Relaxed structures: CrTi2HfN4

Hydrostatic pressure was applied to CrTi2HfN4. The atoms and the lattice relaxed at each pressure.

CrTi2HfN4 (R3m), spin-polarized, relaxed in r2SCAN (VASP):
{"group": "R3m", "cell": {"a": 3.064, "c": 29.279}, "sites": [["Cr", "3a", 0, 0, 0.4971], ["Hf", "3a", 0, 0, 0.2491], ["N", "3a", 0, 0, 0.126], ["N", "3a", 0, 0, 0.3772], ["N", "3a", 0, 0, 0.6264], ["N", "3a", 0, 0, 0.8712], ["Ti", "3a", 0, 0, 0.0026], ["Ti", "3a", 0, 0, 0.7503]]}

CrTi2HfN4 (R3m), at 2 GPa, spin-polarized, relaxed in PBEsol (VASP):
{"group": "R3m", "cell": {"a": 3.037, "c": 28.672}, "sites": [["Cr", "3a", 0, 0, 0.4967], ["Hf", "3a", 0, 0, 0.2478], ["N", "3a", 0, 0, 0.1267], ["N", "3a", 0, 0, 0.3777], ["N", "3a", 0, 0, 0.6268], ["N", "3a", 0, 0, 0.8694], ["Ti", "3a", 0, 0, 0.0025], ["Ti", "3a", 0, 0, 0.7524]]}

CrTi2HfN4 (R3m), at 2 GPa, spin-polarized, relaxed in r2SCAN (VASP):
{"group": "R3m", "cell": {"a": 3.057, "c": 29.203}, "sites": [["Cr", "3a", 0, 0, 0.5029], ["Hf", "3a", 0, 0, 0.7509], ["N", "3a", 0, 0, 0.1289], ["N", "3a", 0, 0, 0.3735], ["N", "3a", 0, 0, 0.6228], ["N", "3a", 0, 0, 0.874], ["Ti", "3a", 0, 0, 0.2497], ["Ti", "3a", 0, 0, 0.9974]]}

CrTi2HfN4 (R3m), at 4 GPa, spin-polarized, relaxed in PBEsol (VASP):
{"group": "R3m", "cell": {"a": 3.03, "c": 28.599}, "sites": [["Cr", "3a", 0, 0, 0.4967], ["Hf", "3a", 0, 0, 0.2478], ["N", "3a", 0, 0, 0.1267], ["N", "3a", 0, 0, 0.3777], ["N", "3a", 0, 0, 0.6269], ["N", "3a", 0, 0, 0.8693], ["Ti", "3a", 0, 0, 0.0025], ["Ti", "3a", 0, 0, 0.7524]]}

CrTi2HfN4 (R3m), at 4 GPa, spin-polarized, relaxed in r2SCAN (VASP):
{"group": "R3m", "cell": {"a": 3.05, "c": 29.128}, "sites": [["Cr", "3a", 0, 0, 0.5029], ["Hf", "3a", 0, 0, 0.7509], ["N", "3a", 0, 0, 0.129], ["N", "3a", 0, 0, 0.3734], ["N", "3a", 0, 0, 0.6228], ["N", "3a", 0, 0, 0.874], ["Ti", "3a", 0, 0, 0.2496], ["Ti", "3a", 0, 0, 0.9974]]}

CrTi2HfN4 (R3m), at 6 GPa, spin-polarized, relaxed in PBEsol (VASP):
{"group": "R3m", "cell": {"a": 3.024, "c": 28.528}, "sites": [["Cr", "3a", 0, 0, 0.4967], ["Hf", "3a", 0, 0, 0.2477], ["N", "3a", 0, 0, 0.1267], ["N", "3a", 0, 0, 0.3777], ["N", "3a", 0, 0, 0.6269], ["N", "3a", 0, 0, 0.8692], ["Ti", "3a", 0, 0, 0.0025], ["Ti", "3a", 0, 0, 0.7525]]}

CrTi2HfN4 (R3m), at 6 GPa, spin-polarized, relaxed in r2SCAN (VASP):
{"group": "R3m", "cell": {"a": 3.044, "c": 29.055}, "sites": [["Cr", "3a", 0, 0, 0.4971], ["Hf", "3a", 0, 0, 0.249], ["N", "3a", 0, 0, 0.126], ["N", "3a", 0, 0, 0.3772], ["N", "3a", 0, 0, 0.6266], ["N", "3a", 0, 0, 0.8709], ["Ti", "3a", 0, 0, 0.0026], ["Ti", "3a", 0, 0, 0.7505]]}

CrTi2HfN4 (R3m), at 8 GPa, spin-polarized, relaxed in PBEsol (VASP):
{"group": "R3m", "cell": {"a": 3.018, "c": 28.46}, "sites": [["Cr", "3a", 0, 0, 0.4968], ["Hf", "3a", 0, 0, 0.2477], ["N", "3a", 0, 0, 0.1267], ["N", "3a", 0, 0, 0.3777], ["N", "3a", 0, 0, 0.627], ["N", "3a", 0, 0, 0.8691], ["Ti", "3a", 0, 0, 0.0025], ["Ti", "3a", 0, 0, 0.7525]]}

CrTi2HfN4 (R3m), at 8 GPa, spin-polarized, relaxed in r2SCAN (VASP):
{"group": "R3m", "cell": {"a": 3.037, "c": 28.984}, "sites": [["Cr", "3a", 0, 0, 0.4971], ["Hf", "3a", 0, 0, 0.249], ["N", "3a", 0, 0, 0.126], ["N", "3a", 0, 0, 0.3773], ["N", "3a", 0, 0, 0.6267], ["N", "3a", 0, 0, 0.8708], ["Ti", "3a", 0, 0, 0.0026], ["Ti", "3a", 0, 0, 0.7505]]}
